Trigonal Mo6Pt7 from first principles

This crystal was modelled from Ta6Ni7 (R-3m) by replacing Ni by Pt, then replacing Ta by Mo.

How was it computed?
Structure relaxed by PBEsol in our DFT code. Relaxed separately: the hybrid HSE06 (our DFT code), the machine-learned potential PET-OMat-S and the hybrid HISS (our DFT code).

Computing times, on virtual CPUs of a shared AMD EPYC server
Method | k-points | One run
PBEsol (our DFT code) | 7×7×7 | 58 s on 1 CPU
r2SCAN (our DFT code) | 7×7×7 | 58 s on 1 CPU
OFR2 (VASP) | 7×7×7 | not given
HSE06 (our DFT code) | 7×7×7 | 46 s on 16 CPUs
HISS (our DFT code) | 7×7×7 | 51 s on 16 CPUs
PET-OMat-S | n/a | under 1 s on 1 CPU
One run is the wall time to compute the 13-atom cell from scratch, at fixed geometry with those k-points, plus any analysis of its bands, orbitals and charges, which differs between methods.

A machine-learned potential finds that this structure, once disturbed, distorts and gains at least 40 meV per atom. PBEsol: This metal's shear constants change too much with the k-mesh or smearing to give. HSE06 tends to make a metal's bands too wide and its moments too large, so a GGA is often nearer to measurement. HISS tends to make a metal's bands too wide and its moments too large, so a GGA is often nearer to measurement. HISS is a doubly range-separated hybrid on PBE, with exact exchange only at middle range. The density of states is a broadened average over interpolated bands, and can be 20% or more from the value at the Fermi level itself.

Where are the atoms?
The crystal is trigonal, R-3m (No. 166, hexagonal axes), with a = 5.105 Å, c = 26.842 Å. Its sites are Pt 3a (0, 0, 0), 18h (0.3356, 0.1678, 0.0812); Mo 6c (0, 0, 0.1674), 6c (0, 0, 0.3480), 6c (0, 0, 0.4565).

What does the calculation predict?
Property | Method and value
Formation energy (eV/atom) | PBEsol gives 0.005, HSE06 gives 0.043, PET-OMat-S gives −0.012
Volume per atom (Å³) | PBEsol gives 15.53, HSE06 gives 15.57, PET-OMat-S gives 16.02, HISS gives 15.42
Density of states within 0.4 eV of E_F (states/eV per atom) | PBEsol gives 0.89, HSE06 gives 0.60, HISS gives 0.54

It has no band gap in PBEsol, and the states at the Fermi level are mainly Mo d and Pt d. It has none in HSE06 or HISS either.

What is known of its stability?
At 0 K, PBEsol finds it unstable against strain.